Magnetic moments of Lu3V2MnGe6 (Cmmm)

The starting structure is that of LuMnGe2 (Cmmm), with the Mn on one of its sites replaced by V.

VASP relaxed the atoms and the lattice in PBE, with PBE PAW potentials (V_pv, Mn_pv, Ge_d, Lu_3), a 520 eV cutoff, Gaussian smearing of 0.1 eV and 5×5×3 k-points along the computed cell's own vectors. The spins are collinear and spin–orbit coupling is left out, so no moment has an orbital part. An atom's moment is the part within a sphere round it, so the atoms' moments needn't add up to the cell's. In a test, such moments on V to Ni lay typically 0.2 to 0.4 μB from measured ordered moments. In a test, a search of spin orders like the one below ended with antiparallel spins for three in four known antiferromagnets, and with parallel ones for seven in eight ferromagnets.

Computing times, on virtual CPUs of a shared Intel Xeon server
Method | k-points | Work | Runs | Total CPU time
PBE (VASP) | 5×5×3 | 1 cell of 24 atoms, relaxed | 7 | 15 h
A total includes any relaxation, mostly from another method's geometry, and further runs for band edges, spin states, other properties or references, whose cells and meshes can differ.

The PBE formation energy is against the pure elements, each relaxed by the same method, and has no fitted corrections. In a test on known compounds, such values lay typically 0.05 eV per atom from measured enthalpies, and over 0.18 in one case of ten. It doesn't show whether the crystal is stable against other compounds.

The crystal is orthorhombic (Cmmm). Its 24-atom cell in POSCAR format:
Lu3V2MnGe6
1.0
2.7238 -9.3475 0
2.7238 9.3475 0
0 0 8.2823
V Mn Ge Lu
4 2 12 6
Direct
0.5 0 0.7467
0 0.5 0.7467
0.5 0 0.2533
0 0.5 0.2533
0.5 0.5 0.2483
0.5 0.5 0.7517
0.2024 0.7976 0.5
0.7976 0.2024 0.5
0.6366 0.3634 0.1568
0.6366 0.3634 0.8432
0.3634 0.6366 0.1568
0.3634 0.6366 0.8432
0.2396 0.2396 0
0.7604 0.7604 0
0.2443 0.2443 0.5
0.7557 0.7557 0.5
0.2146 0.7854 0
0.7854 0.2146 0
0.0938 0.9062 0.2516
0.9062 0.0938 0.7484
0.9062 0.0938 0.2516
0.0938 0.9062 0.7484
0.3604 0.6396 0.5
0.6396 0.3604 0.5

Spin moments in μB, in the same order of atoms:
PBE: 0.11 0.11 −0.11 −0.11 2.06 −2.07 0.00 0.00 −0.01 0.01 −0.01 0.01 0.00 0.00 0.00 0.00 0.00 0.00 −0.06 0.06 −0.06 0.06 0.00 0.00

Property | Method and value
Net spin moment of the 24-atom cell | PBE gives 0.00 μB
Formation energy | PBE gives −0.532 eV/atom
Volume | PBE gives 17.57 Å³ per atom

In PBE the state given has antiparallel spins that cancel, and no gap or one of under 0.1 eV. Its spins started with sizes of 4 μB on Mn. The crystal was first relaxed from a start with parallel spins, and one other pattern of signs was then tried at that geometry. That lay 47 meV per atom of Mn below the first state, so it was relaxed in its turn and is the one given. The first had parallel spins, with a net moment of 5.02 μB for this cell. An order that wasn't tried may lie lower. The relaxation kept the symmetry of the atoms and their starting spins. Any distortions of under 0.02 Å were then averaged out.